Relaxed structures: Pb2SSe

Films of Pb2SSe were cut with (010) or (100) faces. Each has the bulk's composition, and bare surfaces. Indices refer to the conventional cell of the ordered crystal (Fmmm). On the cubic axes of the simpler crystal in which S and Se aren't told apart, (010) is of the type {100} and (100) is of the type {110}. The in-plane lattice was held at the bulk's, and all atoms relaxed.

Pb2SSe (Fmmm), relaxed in PBEsol (Quantum ESPRESSO):
{"group": "Fmmm", "cell": {"a": 8.477, "b": 12.002, "c": 16.975}, "sites": [["Pb", "8d", 0.25, 0, 0.25], ["Pb", "8g", 0.2421, 0, 0], ["Pb", "16m", 0, 0.2456, 0.1211], ["S", "8e", 0.25, 0.25, 0], ["S", "8i", 0, 0, 0.1266], ["Se", "8f", 0.25, 0.25, 0.25], ["Se", "8i", 0, 0, 0.3775]]}

The (010) surface of Pb2SSe (Fmmm), 15.0 Å film, relaxed in r2SCAN (VASP):
40
Lattice="9.6115 -0.0006 0 -3.8372 7.6842 0 0 0 25.1082" pbc="T T F"
Se 4.806 0 6.484
Se 2.887 3.842 6.484
Pb 1.849 0.923 6.569
Pb 5.808 2.9 6.625
Pb -0.034 4.783 6.625
Pb 3.925 6.76 6.569
S -0.958 1.918 6.664
S -2.879 5.766 6.664
Pb 4.806 0 9.422
S 5.737 2.865 9.409
Pb 2.887 3.842 9.422
S 0.037 4.819 9.409
Se 1.89 0.944 9.478
Pb -0.99 1.983 9.465
Pb -2.847 5.701 9.465
Se 3.885 6.74 9.478
Pb 5.827 2.91 12.494
Pb -0.052 4.774 12.494
Se 4.806 0 12.554
Pb 1.866 0.932 12.614
S -0.959 1.921 12.554
Se 2.887 3.842 12.554
S -2.878 5.763 12.554
Pb 3.908 6.752 12.614
Pb -0.928 1.859 15.643
Se 5.803 2.898 15.631
Se -0.029 4.786 15.631
Pb -2.909 5.825 15.643
Pb 4.806 0 15.687
S 1.956 0.977 15.699
Pb 2.887 3.842 15.687
S 3.818 6.707 15.699
S -0.961 1.924 18.445
S -2.876 5.76 18.445
Pb 1.885 0.941 18.483
Pb 5.844 2.918 18.54
Pb -0.069 4.765 18.54
Pb 3.89 6.743 18.483
Se 4.806 0 18.624
Se 2.887 3.842 18.624

The (010) surface of Pb2SSe (Fmmm), 15.0 Å film, relaxed in PBEsol (Quantum ESPRESSO):
40
Lattice="9.4867 -0.0004 0 -3.7872 7.5842 0 0 0 25.1082" pbc="T T F"
Se 4.743 0 6.543
Se 2.85 3.792 6.543
Pb 1.826 0.912 6.648
Pb 3.874 6.672 6.648
S -0.947 1.896 6.723
Pb 5.739 2.866 6.703
Pb -0.039 4.718 6.703
S -2.84 5.688 6.723
Pb 4.743 0 9.467
Se 1.863 0.93 9.537
Pb -0.98 1.962 9.52
S 5.659 2.826 9.475
Pb 2.85 3.792 9.467
S 0.04 4.758 9.475
Pb -2.807 5.622 9.52
Se 3.837 6.654 9.537
Pb 5.751 2.872 12.485
Pb -0.051 4.712 12.485
Se 4.743 0 12.554
Pb 1.842 0.92 12.623
S -0.947 1.896 12.554
Se 2.85 3.792 12.554
S -2.84 5.688 12.554
Pb 3.857 6.664 12.623
Pb 4.743 0 15.641
S 1.934 0.966 15.633
Pb -0.914 1.83 15.588
Se 5.73 2.861 15.571
Pb 2.85 3.792 15.641
Se -0.031 4.722 15.571
Pb -2.874 5.754 15.588
S 3.766 6.618 15.633
Pb 1.854 0.926 18.405
S -0.947 1.896 18.385
S -2.84 5.688 18.385
Pb 3.845 6.658 18.405
Pb 5.767 2.88 18.46
Pb -0.068 4.704 18.46
Se 4.743 0 18.565
Se 2.85 3.792 18.565

The (100) surface of Pb2SSe (Fmmm), 10.6 Å film, relaxed in r2SCAN (VASP):
40
Lattice="10.5309 0.0003 0 -3.5114 9.9283 0 0 0 21.6101" pbc="T T F"
Se 5.265 0 6.546
Se -1.756 4.964 6.546
Pb 0 0 6.588
S 1.759 2.488 6.667
Pb 6.951 2.531 6.652
Pb 3.51 4.964 6.692
Pb 0.068 7.397 6.652
S 5.261 7.441 6.667
Se 8.784 1.236 8.544
Pb 3.482 1.301 8.537
Pb 0.065 3.717 8.537
S 5.234 3.745 8.549
S 1.786 6.183 8.549
Pb 6.954 6.212 8.537
Pb 3.537 8.627 8.537
Se -1.764 8.693 8.544
Pb 0 0 10.848
Se 5.265 0 10.805
S 1.755 2.482 10.805
Pb 7.02 2.482 10.805
Se -1.756 4.964 10.805
Pb 3.51 4.964 10.763
Pb -0.001 7.446 10.805
S 5.265 7.446 10.805
Pb 3.444 1.247 13.073
S 8.807 1.219 13.061
Pb 0.027 3.663 13.073
Se 5.257 3.729 13.066
Se 1.763 6.2 13.066
Pb 6.992 6.265 13.073
S -1.787 8.709 13.061
Pb 3.575 8.681 13.073
Pb 0 0 14.918
S 1.751 2.477 14.943
S 5.269 7.452 14.943
Pb 7.089 2.433 14.958
Pb 3.51 4.964 15.022
Pb -0.07 7.495 14.958
Se 5.265 0 15.064
Se -1.756 4.964 15.064

The (100) surface of Pb2SSe (Fmmm), 10.6 Å film, relaxed in PBEsol (Quantum ESPRESSO):
40
Lattice="10.3944 0.0004 0 -3.4658 9.7996 0 0 0 21.6101" pbc="T T F"
Pb 0 0 6.627
Se 5.197 0 6.624
Se -1.733 4.9 6.624
S 1.736 2.455 6.736
Pb 6.856 2.502 6.692
Pb 3.464 4.9 6.741
Pb 0.073 7.298 6.692
S 5.193 7.344 6.736
Se 8.666 1.222 8.58
Pb 3.44 1.286 8.595
Pb 0.065 3.672 8.595
S 5.171 3.693 8.599
S 1.757 6.107 8.599
Pb 6.864 6.128 8.595
Pb 3.488 8.514 8.595
Se -1.738 8.578 8.58
Pb 0 0 10.842
Se 5.197 0 10.805
S 1.732 2.45 10.805
Pb 6.929 2.45 10.805
Se -1.733 4.9 10.805
Pb 3.464 4.9 10.768
Pb -0.001 7.35 10.805
S 5.196 7.35 10.805
Pb 3.399 1.228 13.015
S 8.687 1.207 13.011
Pb 0.024 3.614 13.015
Se 5.193 3.678 13.03
Se 1.736 6.122 13.03
Pb 6.905 6.186 13.015
S -1.759 8.593 13.011
Pb 3.529 8.572 13.015
Pb 0 0 14.869
S 1.728 2.444 14.874
Pb 7.003 2.398 14.918
Pb -0.074 7.402 14.918
S 5.2 7.355 14.874
Se 5.197 0 14.986
Se -1.733 4.9 14.986
Pb 3.464 4.9 14.983
